NiRu2Pt (R3m)

This crystal was derived from MoRu2Pt (R3m; itself made from Ru by substitution) by replacing Mo by Ni.

Method
VASP relaxed the cell in PBE, with PBE PAW potentials (Ni, Ru_pv, Pt), a 500 eV cutoff, Gaussian smearing of 0.1 eV. A copy was also relaxed with the machine-learned potential PET-OMat-S.

Computing times, on virtual CPUs of a shared server
Method | k-points | One run
PBE (VASP) | 16×16×16 | 2.7 min on 2 CPUs
PET-OMat-S | n/a | under 1 s on 1 CPU
One run is the wall time to compute the 4-atom cell from scratch, at fixed geometry with those k-points, plus any analysis of its bands, orbitals and charges, which differs between methods.

The properties listed below are for a state with no moment on Ni. The plasma energy is the unscreened one, from the bands' slopes on the Fermi surface, which was sampled on a fine grid of its own, and not on the k-mesh. It is not the plasmon's energy, which is shifted by transitions between bands. Among metals that have been measured, Drude fits to optical data mostly come within 10% of such values for simple and noble metals. They are up to about 40% lower for transition metals and their compounds, and lower still for strongly correlated ones. The mean over directions is a root mean square. Spin-orbit coupling can matter with Pt: in tests on metals with 5d elements, it lowered the plasma energy by 5% typically and 17% at most. The product ρλ of resistivity and mean free path follows from the Fermi surface alone, which was sampled on a fine grid of its own, and not on the k-mesh. It assumes one mean free path λ for all electrons, and gives neither ρ nor λ by itself. The smaller it is, the less resistivity a thin film's or wire's surfaces add. As a guide to real films it is rough: among metals that have been measured, fits to resistivity against thickness match it for some, and are larger for most, at times tenfold. The mean over directions is a harmonic one, and can be far from the value in any one direction: here the values in the basal plane and along c differ by a factor of up to 2.5. Spin-orbit coupling can matter with Pt: in tests on W and Pt, it raised ρλ by 10 to 25%.

Properties
Property | Method and value
Formation energy (eV/atom) | PBE gives 0.045, PET-OMat-S gives 0.051
Volume per atom (Å³) | PBE gives 13.69, PET-OMat-S gives 13.64
Drude plasma energy (mean over directions), in eV | PBE gives 6.48
Resistivity times mean free path, ρλ (mean over directions), in 10⁻¹⁶ Ω m² | PBE gives 5.67

It has no band gap in PBE, and the states at the Fermi level are mainly Ru d and Ni d.

Stability
At 0 K, PET-OMat-S finds no imaginary vibration in a supercell of 64 atoms. In PBE it is unstable against its elements.

Structure
{"space_group": "R3m (No. 160, hexagonal axes)", "abc_angstrom": [2.7, 2.7, 26.024], "angles": [90, 90, 120], "sites": [["Ni", "3a", 0, 0, 0.7478], ["Ru", "3a", 0, 0, 0.0006], ["Ru", "3a", 0, 0, 0.2541], ["Pt", "3a", 0, 0, 0.4975]]}